Co2PtNi2Al5 (P4mm)

Co2PtNi2Al5 was modelled from Co2PtNi2Al5 (P4mm; itself made from NiAl by substitution) by rearranging the Co and Ni atoms into a pattern of space group P4mm.

Structure relaxed by PBEsol in the program VASP. Also run on that structure: the hybrid HSE06 (VASP). Relaxed separately: the machine-learned potential SevenNet-l3i5 and mBEEF (VASP).

Computing times, on virtual CPUs of a shared Intel Xeon server
Method | k-points | One run
PBEsol (VASP) | 11×11×2 | not given
r2SCAN (GPAW) | 11×11×2 | 3.6 min on 8 CPUs
mBEEF (VASP) | 11×11×2 | not given
HSE06 (VASP) | 10×10×2 | not given
SevenNet-l3i5 | n/a | under 1 s on 1 CPU
One run is the wall time to compute the 10-atom cell from scratch, at fixed geometry with those k-points, plus any analysis of its bands, orbitals and charges, which differs between methods. HSE06 (VASP) takes its exact exchange from every second k-point along each axis.

The properties listed below are for a state with no moment on Co or Ni. HSE06 tends to make a metal's bands too wide and its moments too large, so a GGA is often nearer to measurement. mBEEF is a meta-GGA that was fitted to molecules, solids and adsorption together. The density of states is a broadened average over interpolated bands, and can be 20% or more from the value at the Fermi level itself.

Formation energy (eV/atom): PBEsol gives −0.702, SevenNet-l3i5 gives −0.718, mBEEF gives −0.804
Volume per atom (Å³): PBEsol gives 12.05, SevenNet-l3i5 gives 12.47, mBEEF gives 11.90
Bulk modulus (GPa): SevenNet-l3i5 gives 169
Density of states at E_F (states/eV per atom): PBEsol gives 0.52, HSE06 gives 0.24, mBEEF gives 0.44

It has no band gap in PBEsol, and the states at the Fermi level are mainly Co d and Ni d. It has none in HSE06 either.

At 0 K, SevenNet-l3i5 finds it unstable, with imaginary vibration in a supercell of 40 atoms (down to 47i cm⁻¹).

The crystal is tetragonal (P4mm). Its primitive cell in POSCAR format:
Co2PtNi2Al5
1.0
2.831 0 0
0 2.831 0
0 0 15.0388
Al Co Ni Pt
5 2 2 1
Direct
0.5 0.5 0.1052
0.5 0.5 0.2988
0.5 0.5 0.4873
0.5 0.5 0.6819
0.5 0.5 0.9161
0 0 0.3927
0 0 0.0101
0 0 0.5842
0 0 0.2024
0 0 0.7995